Hexagonal BaSrRu2O6 from first principles

BaSrRu2O6 was modelled from BaRuO3 (P63/mmc) by replacing 50% of the Ba by Sr in an ordered pattern.

Method
r2SCAN: meta-GGA DFT (VASP), gave the structure
SevenNet-l3i5: machine-learned potential, relaxed for itself

Computing times, on virtual CPUs of a shared Intel Xeon server
Method | k-points | One run
r2SCAN (VASP) | 6×6×3 | not given
r2SCAN (GPAW) | 6×6×3 | 6.5 min on 8 CPUs
rMS-RPBEl (VASP) | 6×6×3 | not given
TPSS (VASP) | 6×6×3 | not given
SevenNet-l3i5 | n/a | 1.4 s on 1 CPU
PBEsol+DMFT (w2dynamics) | 8×8×4 | not given
One run is the wall time to compute the 20-atom cell from scratch, at fixed geometry with those k-points, plus any analysis of its bands, orbitals and charges, which differs between methods. DMFT's k-points and times are for primitive cells, which can have fewer atoms, and one run covers its bands and all the iterations of its loop.

A machine-learned potential finds that this structure, once disturbed, distorts and gains at least 7 meV per atom. The density of states is a broadened average over interpolated bands, and can be 20% or more from the value at the Fermi level itself.

Structure
The crystal is hexagonal (P63/mmc). Its primitive cell in POSCAR format:
BaSrRu2O6
1.0
5.6779 0 0
-2.839 4.9172 0
0 0 9.3782
O Ru Ba Sr
12 4 2 2
Direct
0.5 0 0
0.5 0.5 0.5
0 0.5 0
0.5 0 0.5
0.5 0.5 0
0 0.5 0.5
0.8257 0.6514 0.25
0.1743 0.3486 0.75
0.1743 0.8257 0.75
0.8257 0.1743 0.25
0.3486 0.1743 0.25
0.6514 0.8257 0.75
0.3333 0.6667 0.6181
0.6667 0.3333 0.3819
0.6667 0.3333 0.1181
0.3333 0.6667 0.8819
0 0 0
0 0 0.5
0.3333 0.6667 0.25
0.6667 0.3333 0.75

Properties
Property | Method and value
Formation energy (eV/atom) | r2SCAN gives −2.041, SevenNet-l3i5 gives −1.758
Volume per atom (Å³) | r2SCAN gives 13.09, SevenNet-l3i5 gives 13.59
Bulk modulus (GPa) | SevenNet-l3i5 gives 120
Density of states within 0.4 eV of E_F (states/eV per atom) | r2SCAN gives 0.58

It has no band gap in r2SCAN, and the states at the Fermi level are mainly Ru d and O p. The hybrid HSE06 in the program VASP has no result, as it failed a test of convergence. Dynamical mean-field theory (PBEsol+DMFT in w2dynamics; U = 4.8 eV and J = 0.62 eV on Ru d; a static U of 8 eV on O p) describes the paramagnet at 600 K. Such results depend on U and J, and some true Mott insulators stay metals. The paramagnet is a metal whose quasiparticles are damped, so its mass enhancement is rough. It has a mass enhancement of 1.8 and unscreened d moments of up to 0.7 μB.

Stability
At 0 K, SevenNet-l3i5 finds it unstable, with imaginary vibration at the zone centre (down to 73i cm⁻¹).